Relaxed structures: Pd12AuIn3

In Pd12AuIn3, one In atom in 6 (site 2 of 2) was replaced by Zn, Ge or Pb. All runs used one cell of 32 atoms, in which the atoms and the lattice relaxed.

Pd12AuIn3 (P4/mmm), relaxed in BEEF-vdW (VASP):
{"group": "P4/mmm", "cell": {"a": 4.088, "c": 16.048}, "sites": [["Au", "1c", 0.5, 0.5, 0], ["In", "1d", 0.5, 0.5, 0.5], ["In", "2h", 0.5, 0.5, 0.2489], ["Pd", "1a", 0, 0, 0], ["Pd", "1b", 0, 0, 0.5], ["Pd", "2g", 0, 0, 0.2482], ["Pd", "4i", 0, 0.5, 0.1242], ["Pd", "4i", 0, 0.5, 0.3739]]}

Zn substituting for In (site 2 of 2) in Pd12AuIn3 (P4/mmm), 1 in 6, relaxed in r2SCAN (our DFT code):
{"group": "I4mm", "cell": {"a": 5.65, "c": 31.433}, "sites": [["Au", "2a", 0, 0, 0.4993], ["Au", "2a", 0, 0, 0.9983], ["In", "2a", 0, 0, 0.1246], ["In", "2a", 0, 0, 0.2508], ["In", "2a", 0, 0, 0.6244], ["In", "2a", 0, 0, 0.7518], ["In", "2a", 0, 0, 0.8755], ["Pd", "4b", 0, 0.5, 0.1241], ["Pd", "4b", 0, 0.5, 0.2512], ["Pd", "4b", 0, 0.5, 0.3758], ["Pd", "4b", 0, 0.5, 0.4987], ["Pd", "8c", 0.2468, 0.2468, 0.4362], ["Pd", "8c", 0.247, 0.247, 0.3148], ["Pd", "8c", 0.2496, 0.2496, 0.0614], ["Pd", "8c", 0.2497, 0.2497, 0.6877], ["Zn", "2a", 0, 0, 0.3756]]}

Zn substituting for In (site 2 of 2) in Pd12AuIn3 (P4/mmm), 1 in 6, relaxed in PBEsol (our DFT code):
{"group": "I4mm", "cell": {"a": 5.605, "c": 31.212}, "sites": [["Au", "2a", 0, 0, 0.4992], ["Au", "2a", 0, 0, 0.9983], ["In", "2a", 0, 0, 0.1245], ["In", "2a", 0, 0, 0.2507], ["In", "2a", 0, 0, 0.6243], ["In", "2a", 0, 0, 0.7518], ["In", "2a", 0, 0, 0.8756], ["Pd", "4b", 0, 0.5, 0.1238], ["Pd", "4b", 0, 0.5, 0.2512], ["Pd", "4b", 0, 0.5, 0.376], ["Pd", "4b", 0, 0.5, 0.4987], ["Pd", "8c", 0.2469, 0.2469, 0.4365], ["Pd", "8c", 0.247, 0.247, 0.3148], ["Pd", "8c", 0.2496, 0.2496, 0.0611], ["Pd", "8c", 0.2496, 0.2496, 0.6876], ["Zn", "2a", 0, 0, 0.3757]]}

Zn substituting for In (site 2 of 2) in Pd12AuIn3 (P4/mmm), 1 in 6, relaxed in BEEF-vdW (VASP):
{"group": "I4mm", "cell": {"a": 5.757, "c": 32.029}, "sites": [["Au", "2a", 0, 0, 0.4993], ["Au", "2a", 0, 0, 0.9984], ["In", "2a", 0, 0, 0.1246], ["In", "2a", 0, 0, 0.2508], ["In", "2a", 0, 0, 0.6244], ["In", "2a", 0, 0, 0.7517], ["In", "2a", 0, 0, 0.8756], ["Pd", "4b", 0, 0.5, 0.1241], ["Pd", "4b", 0, 0.5, 0.2511], ["Pd", "4b", 0, 0.5, 0.3758], ["Pd", "4b", 0, 0.5, 0.4988], ["Pd", "8c", 0.247, 0.247, 0.4362], ["Pd", "8c", 0.2472, 0.2472, 0.3147], ["Pd", "8c", 0.2496, 0.2496, 0.0615], ["Pd", "8c", 0.2497, 0.2497, 0.6876], ["Zn", "2a", 0, 0, 0.3757]]}

Ge substituting for In (site 2 of 2) in Pd12AuIn3 (P4/mmm), 1 in 6, relaxed in r2SCAN (our DFT code):
{"group": "I4mm", "cell": {"a": 5.686, "c": 31.111}, "sites": [["Au", "2a", 0, 0, 0.4998], ["Au", "2a", 0, 0, 0.9979], ["Ge", "2a", 0, 0, 0.3758], ["In", "2a", 0, 0, 0.1248], ["In", "2a", 0, 0, 0.2498], ["In", "2a", 0, 0, 0.6239], ["In", "2a", 0, 0, 0.7521], ["In", "2a", 0, 0, 0.8758], ["Pd", "4b", 0, 0.5, 0.124], ["Pd", "4b", 0, 0.5, 0.2515], ["Pd", "4b", 0, 0.5, 0.376], ["Pd", "4b", 0, 0.5, 0.4986], ["Pd", "8c", 0.2453, 0.2453, 0.4359], ["Pd", "8c", 0.2455, 0.2455, 0.3152], ["Pd", "8c", 0.2488, 0.2488, 0.0614], ["Pd", "8c", 0.249, 0.249, 0.6875]]}

Ge substituting for In (site 2 of 2) in Pd12AuIn3 (P4/mmm), 1 in 6, relaxed in PBEsol (our DFT code):
{"group": "I4mm", "cell": {"a": 5.629, "c": 31.012}, "sites": [["Au", "2a", 0, 0, 0.4998], ["Au", "2a", 0, 0, 0.9981], ["Ge", "2a", 0, 0, 0.3754], ["In", "2a", 0, 0, 0.1247], ["In", "2a", 0, 0, 0.25], ["In", "2a", 0, 0, 0.624], ["In", "2a", 0, 0, 0.7519], ["In", "2a", 0, 0, 0.8758], ["Pd", "4b", 0, 0.5, 0.1238], ["Pd", "4b", 0, 0.5, 0.2514], ["Pd", "4b", 0, 0.5, 0.3762], ["Pd", "4b", 0, 0.5, 0.4987], ["Pd", "8c", 0.2455, 0.2455, 0.4363], ["Pd", "8c", 0.2459, 0.2459, 0.3152], ["Pd", "8c", 0.249, 0.249, 0.0611], ["Pd", "8c", 0.2492, 0.2492, 0.6874]]}

Ge substituting for In (site 2 of 2) in Pd12AuIn3 (P4/mmm), 1 in 6, relaxed in BEEF-vdW (VASP):
{"group": "I4mm", "cell": {"a": 5.789, "c": 31.717}, "sites": [["Au", "2a", 0, 0, 0.4997], ["Au", "2a", 0, 0, 0.9979], ["Ge", "2a", 0, 0, 0.3756], ["In", "2a", 0, 0, 0.1247], ["In", "2a", 0, 0, 0.25], ["In", "2a", 0, 0, 0.624], ["In", "2a", 0, 0, 0.7521], ["In", "2a", 0, 0, 0.8758], ["Pd", "4b", 0, 0.5, 0.124], ["Pd", "4b", 0, 0.5, 0.2516], ["Pd", "4b", 0, 0.5, 0.3759], ["Pd", "4b", 0, 0.5, 0.4985], ["Pd", "8c", 0.2453, 0.2453, 0.4358], ["Pd", "8c", 0.2457, 0.2457, 0.3152], ["Pd", "8c", 0.2489, 0.2489, 0.0614], ["Pd", "8c", 0.249, 0.249, 0.6876]]}

Pb substituting for In (site 2 of 2) in Pd12AuIn3 (P4/mmm), 1 in 6, relaxed in r2SCAN (our DFT code):
{"group": "I4mm", "cell": {"a": 5.696, "c": 31.49}, "sites": [["Au", "2a", 0, 0, 0.0009], ["Au", "2a", 0, 0, 0.5006], ["In", "2a", 0, 0, 0.1245], ["In", "2a", 0, 0, 0.2492], ["In", "2a", 0, 0, 0.6244], ["In", "2a", 0, 0, 0.7492], ["In", "2a", 0, 0, 0.8756], ["Pb", "2a", 0, 0, 0.3756], ["Pd", "4b", 0, 0.5, 0.0007], ["Pd", "4b", 0, 0.5, 0.1241], ["Pd", "4b", 0, 0.5, 0.2494], ["Pd", "4b", 0, 0.5, 0.376], ["Pd", "8c", 0.2483, 0.2483, 0.9389], ["Pd", "8c", 0.2484, 0.2484, 0.8121], ["Pd", "8c", 0.2499, 0.2499, 0.0625], ["Pd", "8c", 0.25, 0.25, 0.6866]]}

Pb substituting for In (site 2 of 2) in Pd12AuIn3 (P4/mmm), 1 in 6, relaxed in PBEsol (our DFT code):
{"group": "I4mm", "cell": {"a": 5.647, "c": 31.306}, "sites": [["Au", "2a", 0, 0, 0.0009], ["Au", "2a", 0, 0, 0.5006], ["In", "2a", 0, 0, 0.1244], ["In", "2a", 0, 0, 0.2493], ["In", "2a", 0, 0, 0.6243], ["In", "2a", 0, 0, 0.7492], ["In", "2a", 0, 0, 0.8756], ["Pb", "2a", 0, 0, 0.3756], ["Pd", "4b", 0, 0.5, 0.0006], ["Pd", "4b", 0, 0.5, 0.1238], ["Pd", "4b", 0, 0.5, 0.2494], ["Pd", "4b", 0, 0.5, 0.3763], ["Pd", "8c", 0.2485, 0.2485, 0.8122], ["Pd", "8c", 0.2486, 0.2486, 0.9391], ["Pd", "8c", 0.2499, 0.2499, 0.1865], ["Pd", "8c", 0.25, 0.25, 0.0621]]}

Pb substituting for In (site 2 of 2) in Pd12AuIn3 (P4/mmm), 1 in 6, relaxed in BEEF-vdW (VASP):
{"group": "I4mm", "cell": {"a": 5.804, "c": 32.093}, "sites": [["Au", "2a", 0, 0, 0.001], ["Au", "2a", 0, 0, 0.5006], ["In", "2a", 0, 0, 0.1244], ["In", "2a", 0, 0, 0.2492], ["In", "2a", 0, 0, 0.6244], ["In", "2a", 0, 0, 0.7492], ["In", "2a", 0, 0, 0.8756], ["Pb", "2a", 0, 0, 0.3756], ["Pd", "4b", 0, 0.5, 0.0007], ["Pd", "4b", 0, 0.5, 0.1241], ["Pd", "4b", 0, 0.5, 0.2494], ["Pd", "4b", 0, 0.5, 0.3759], ["Pd", "8c", 0.2481, 0.2481, 0.9389], ["Pd", "8c", 0.2482, 0.2482, 0.812], ["Pd", "8c", 0.25, 0.25, 0.5625], ["Pd", "8c", 0.25, 0.25, 0.6866]]}
